Relaxed structures: Mg2AsCl

Films of Mg2AsCl with (11-20) faces were cut to different thicknesses. Each has the bulk's composition, and bare surfaces. Indices refer to the conventional cell of the ordered crystal (R3m). The in-plane lattice was held at the bulk's, and all atoms relaxed.

The (11-20) surface of Mg2AsCl (R3m), 4.4 Å film, relaxed in PBEsol (VASP):
8
Lattice="6.7728 0.0019 0 -2.8166 7.0183 0 0 0 15.183" pbc="T T F"
As -1.637 5.954 6.02
Cl 3.383 2.462 6.719
Mg 3.128 0.012 7.035
Mg -1.337 3.856 7.383
Mg 0.072 0.347 7.8
Mg 1.719 3.521 8.148
Cl 1.975 5.972 8.464
As -0.229 2.445 9.163

The (11-20) surface of Mg2AsCl (R3m), 6.5 Å film, relaxed in PBEsol (VASP):
12
Lattice="6.7728 0.0019 0 -2.8166 7.0183 0 0 0 17.3659" pbc="T T F"
Cl 4.099 1.849 6.268
As 4.347 5.692 6.562
Mg 2.284 0.44 7.028
Mg -1.041 3.584 7.034
Mg 6.521 0.178 8.683
As 0.902 2.587 8.683
Mg 2.959 4.453 8.683
Cl 1.169 6.511 8.683
Mg 2.284 0.44 10.338
Mg -1.041 3.584 10.332
As 4.347 5.692 10.804
Cl 4.099 1.849 11.098

The (11-20) surface of Mg2AsCl (R3m), 8.7 Å film, relaxed in PBEsol (VASP):
16
Lattice="6.7728 0.0019 0 -2.8166 7.0183 0 0 0 19.5489" pbc="T T F"
As -1.758 5.951 6.017
Mg 3.054 0.142 6.751
Cl 3.401 2.526 7.182
Mg -1.245 4.384 7.963
Mg 0.21 0.07 8.148
Cl 1.787 5.924 8.542
Mg 1.959 3.24 8.93
As -0.335 2.332 9.205
As -1.743 5.841 10.344
Mg 0.551 6.75 10.619
Cl 3.195 2.415 11.007
Mg -1.199 3.579 11.401
Mg 0.163 0.875 11.586
Cl 1.993 6.035 12.367
Mg 1.646 3.652 12.798
As -0.349 2.442 13.532

The (11-20) surface of Mg2AsCl (R3m), 10.9 Å film, relaxed in PBEsol (VASP):
20
Lattice="6.7728 0.0019 0 -2.8166 7.0183 0 0 0 21.7319" pbc="T T F"
As 4.309 5.552 6.843
Cl 4.443 1.468 6.948
Mg -1.013 3.545 7.354
Mg 2.214 0.248 7.617
Mg 6.09 0.263 8.634
As 0.948 2.537 8.761
Mg 3.022 4.341 8.935
Cl 0.976 6.249 9.193
Mg 1.724 1.09 10.866
Cl 4.105 2.279 10.866
Mg -0.516 3.835 10.866
As 4.259 5.823 10.866
Cl 0.976 6.249 12.539
Mg 3.022 4.341 12.797
As 0.948 2.537 12.971
Mg 6.09 0.263 13.098
Mg 2.214 0.248 14.115
Mg -1.013 3.545 14.378
Cl 4.443 1.468 14.784
As 4.309 5.552 14.889
